Relaxed structures: Pb6S5Se

In Pb6S5Se, one S atom in 15 (site 2 of 3) was replaced by N, Te or I. All runs used one cell of 36 atoms, in which the atoms and the lattice relaxed.

Pb6S5Se (P-3m1), relaxed in r2SCAN:
{"group": "P-3m1", "cell": {"a": 4.251, "c": 20.808}, "sites": [["Pb", "2c", 0, 0, 0.247], ["Pb", "2d", "1/3", "2/3", 0.0824], ["Pb", "2d", "1/3", "2/3", 0.5885], ["S", "1a", 0, 0, 0], ["S", "2d", "1/3", "2/3", 0.3294], ["S", "2d", "1/3", "2/3", 0.8352], ["Se", "1b", 0, 0, 0.5]]}

Pb6S5Se (P-3m1), relaxed in r2SCAN+rVV10:
{"group": "P-3m1", "cell": {"a": 4.227, "c": 20.689}, "sites": [["Pb", "2c", 0, 0, 0.247], ["Pb", "2d", "1/3", "2/3", 0.0824], ["Pb", "2d", "1/3", "2/3", 0.5885], ["S", "1a", 0, 0, 0], ["S", "2d", "1/3", "2/3", 0.3294], ["S", "2d", "1/3", "2/3", 0.8352], ["Se", "1b", 0, 0, 0.5]]}

N substituting for S (site 2 of 3) in Pb6S5Se (P-3m1), 1 in 15, spin-polarized, relaxed in r2SCAN:
{"group": "P-31m", "cell": {"a": 7.294, "c": 20.636}, "sites": [["N", "1a", 0, 0, 0], ["Pb", "2e", 0, 0, 0.2444], ["Pb", "4h", "1/3", "2/3", 0.2405], ["Pb", "6k", 0, 0.2981, 0.927], ["Pb", "6k", 0, 0.3332, 0.4098], ["S", "2c", "1/3", "2/3", 0], ["S", "6k", 0, 0.3333, 0.6725], ["S", "6k", 0, 0.3369, 0.1613], ["Se", "1b", 0, 0, 0.5], ["Se", "2d", "1/3", "2/3", 0.5]]}

N substituting for S (site 2 of 3) in Pb6S5Se (P-3m1), 1 in 15, spin-polarized, relaxed in PBEsol:
{"group": "P-31m", "cell": {"a": 7.208, "c": 20.395}, "sites": [["N", "1a", 0, 0, 0], ["Pb", "2e", 0, 0, 0.2434], ["Pb", "4h", "1/3", "2/3", 0.2408], ["Pb", "6k", 0, 0.299, 0.9269], ["Pb", "6k", 0, 0.3332, 0.4096], ["S", "2c", "1/3", "2/3", 0], ["S", "6k", 0, 0.3329, 0.6727], ["S", "6k", 0, 0.3392, 0.161], ["Se", "1b", 0, 0, 0.5], ["Se", "2d", "1/3", "2/3", 0.5]]}

N substituting for S (site 2 of 3) in Pb6S5Se (P-3m1), 1 in 15, spin-polarized, relaxed in r2SCAN+rVV10:
{"group": "P-31m", "cell": {"a": 7.252, "c": 20.517}, "sites": [["N", "1a", 0, 0, 0], ["Pb", "2e", 0, 0, 0.244], ["Pb", "4h", "1/3", "2/3", 0.2406], ["Pb", "6k", 0, 0.2986, 0.927], ["Pb", "6k", 0, 0.3333, 0.4098], ["S", "2c", "1/3", "2/3", 0], ["S", "6k", 0, 0.3328, 0.6727], ["S", "6k", 0, 0.3386, 0.1609], ["Se", "1b", 0, 0, 0.5], ["Se", "2d", "1/3", "2/3", 0.5]]}

Te substituting for S (site 2 of 3) in Pb6S5Se (P-3m1), 1 in 15, relaxed in r2SCAN:
{"group": "P-31m", "cell": {"a": 7.404, "c": 20.913}, "sites": [["Pb", "2e", 0, 0, 0.248], ["Pb", "4h", "1/3", "2/3", 0.2507], ["Pb", "6k", 0, 0.3327, 0.4125], ["Pb", "6k", 0, 0.35, 0.9131], ["S", "2c", "1/3", "2/3", 0], ["S", "6k", 0, 0.3254, 0.1683], ["S", "6k", 0, 0.3379, 0.6687], ["Se", "1b", 0, 0, 0.5], ["Se", "2d", "1/3", "2/3", 0.5], ["Te", "1a", 0, 0, 0]]}

Te substituting for S (site 2 of 3) in Pb6S5Se (P-3m1), 1 in 15, relaxed in PBEsol:
{"group": "P-31m", "cell": {"a": 7.317, "c": 20.654}, "sites": [["Pb", "2e", 0, 0, 0.249], ["Pb", "4h", "1/3", "2/3", 0.2501], ["Pb", "6k", 0, 0.3327, 0.4122], ["Pb", "6k", 0, 0.3501, 0.913], ["S", "2c", "1/3", "2/3", 0], ["S", "6k", 0, 0.3252, 0.1683], ["S", "6k", 0, 0.3372, 0.6689], ["Se", "1b", 0, 0, 0.5], ["Se", "2d", "1/3", "2/3", 0.5], ["Te", "1a", 0, 0, 0]]}

Te substituting for S (site 2 of 3) in Pb6S5Se (P-3m1), 1 in 15, relaxed in r2SCAN+rVV10:
{"group": "P-31m", "cell": {"a": 7.363, "c": 20.787}, "sites": [["Pb", "2e", 0, 0, 0.2487], ["Pb", "4h", "1/3", "2/3", 0.2504], ["Pb", "6k", 0, 0.3327, 0.4124], ["Pb", "6k", 0, 0.35, 0.9131], ["S", "2c", "1/3", "2/3", 0], ["S", "6k", 0, 0.3251, 0.1683], ["S", "6k", 0, 0.3377, 0.6688], ["Se", "1b", 0, 0, 0.5], ["Se", "2d", "1/3", "2/3", 0.5], ["Te", "1a", 0, 0, 0]]}

I substituting for S (site 2 of 3) in Pb6S5Se (P-3m1), 1 in 15, relaxed in r2SCAN:
{"group": "P-31m", "cell": {"a": 7.397, "c": 21.099}, "sites": [["I", "1a", 0, 0, 0], ["Pb", "2e", 0, 0, 0.2512], ["Pb", "4h", "1/3", "2/3", 0.2528], ["Pb", "6k", 0, 0.3328, 0.4133], ["Pb", "6k", 0, 0.3665, 0.9098], ["S", "2c", "1/3", "2/3", 0], ["S", "6k", 0, 0.3264, 0.1683], ["S", "6k", 0, 0.335, 0.6688], ["Se", "1b", 0, 0, 0.5], ["Se", "2d", "1/3", "2/3", 0.5]]}

I substituting for S (site 2 of 3) in Pb6S5Se (P-3m1), 1 in 15, relaxed in PBEsol:
{"group": "P-31m", "cell": {"a": 7.302, "c": 20.847}, "sites": [["I", "1a", 0, 0, 0], ["Pb", "2e", 0, 0, 0.2518], ["Pb", "4h", "1/3", "2/3", 0.2521], ["Pb", "6k", 0, 0.3327, 0.4131], ["Pb", "6k", 0, 0.365, 0.91], ["S", "2c", "1/3", "2/3", 0], ["S", "6k", 0, 0.3245, 0.1683], ["S", "6k", 0, 0.3355, 0.6689], ["Se", "1b", 0, 0, 0.5], ["Se", "2d", "1/3", "2/3", 0.5]]}

I substituting for S (site 2 of 3) in Pb6S5Se (P-3m1), 1 in 15, relaxed in r2SCAN+rVV10:
{"group": "P-31m", "cell": {"a": 7.352, "c": 20.981}, "sites": [["I", "1a", 0, 0, 0], ["Pb", "2e", 0, 0, 0.2514], ["Pb", "4h", "1/3", "2/3", 0.2525], ["Pb", "6k", 0, 0.3328, 0.4133], ["Pb", "6k", 0, 0.3658, 0.9099], ["S", "2c", "1/3", "2/3", 0], ["S", "6k", 0, 0.3251, 0.1683], ["S", "6k", 0, 0.3356, 0.6688], ["Se", "1b", 0, 0, 0.5], ["Se", "2d", "1/3", "2/3", 0.5]]}
